Relaxed structures: HfZr4C2N3

In HfZr4C2N3 at 8 GPa, every Zr atom was replaced by V or Ta. Each began in the structure of HfZr4C2N3, and the atoms and the lattice relaxed at 8 GPa within its symmetry.

HfZr4C2N3 (R3m), at 8 GPa, relaxed in SCAN (VASP):
{"group": "R3m", "cell": {"a": 3.234, "c": 39.566}, "sites": [["C", "3a", 0, 0, 0.3997], ["C", "3a", 0, 0, 0.601], ["Hf", "3a", 0, 0, 0.2991], ["N", "3a", 0, 0, 0.1991], ["N", "3a", 0, 0, 0.8013], ["N", "3a", 0, 0, 0.9988], ["Zr", "3a", 0, 0, 0.0998], ["Zr", "3a", 0, 0, 0.5003], ["Zr", "3a", 0, 0, 0.7004], ["Zr", "3a", 0, 0, 0.9003]]}

HfZr4C2N3 (R3m), at 8 GPa, relaxed in PBE (SIESTA):
{"group": "R3m", "cell": {"a": 3.248, "c": 39.745}, "sites": [["C", "3a", 0, 0, 0.3999], ["C", "3a", 0, 0, 0.6006], ["Hf", "3a", 0, 0, 0.2992], ["N", "3a", 0, 0, 0.1991], ["N", "3a", 0, 0, 0.8012], ["N", "3a", 0, 0, 0.9991], ["Zr", "3a", 0, 0, 0.0999], ["Zr", "3a", 0, 0, 0.5002], ["Zr", "3a", 0, 0, 0.7006], ["Zr", "3a", 0, 0, 0.9002]]}

HfV4C2N3 (R3m), at 8 GPa, relaxed in PBE (SIESTA):
{"group": "R3m", "cell": {"a": 2.987, "c": 36.291}, "sites": [["C", "3a", 0, 0, 0.4052], ["C", "3a", 0, 0, 0.5973], ["Hf", "3a", 0, 0, 0.7005], ["N", "3a", 0, 0, 0.1995], ["N", "3a", 0, 0, 0.8034], ["N", "3a", 0, 0, 0.9956], ["V", "3a", 0, 0, 0.1028], ["V", "3a", 0, 0, 0.2948], ["V", "3a", 0, 0, 0.5006], ["V", "3a", 0, 0, 0.9003]]}

HfTa4C2N3 (R3m), at 8 GPa, relaxed in SCAN (VASP):
{"group": "R3m", "cell": {"a": 3.113, "c": 38.233}, "sites": [["C", "3a", 0, 0, 0.4016], ["C", "3a", 0, 0, 0.599], ["Hf", "3a", 0, 0, 0.7012], ["N", "3a", 0, 0, 0.1993], ["N", "3a", 0, 0, 0.8016], ["N", "3a", 0, 0, 0.9988], ["Ta", "3a", 0, 0, 0.1002], ["Ta", "3a", 0, 0, 0.297], ["Ta", "3a", 0, 0, 0.4998], ["Ta", "3a", 0, 0, 0.9016]]}

HfTa4C2N3 (R3m), at 8 GPa, relaxed in PBE (SIESTA):
{"group": "R3m", "cell": {"a": 3.141, "c": 38.526}, "sites": [["C", "3a", 0, 0, 0.4011], ["C", "3a", 0, 0, 0.5981], ["Hf", "3a", 0, 0, 0.2989], ["N", "3a", 0, 0, 0.0015], ["N", "3a", 0, 0, 0.1984], ["N", "3a", 0, 0, 0.8006], ["Ta", "3a", 0, 0, 0.0988], ["Ta", "3a", 0, 0, 0.5001], ["Ta", "3a", 0, 0, 0.7029], ["Ta", "3a", 0, 0, 0.8996]]}
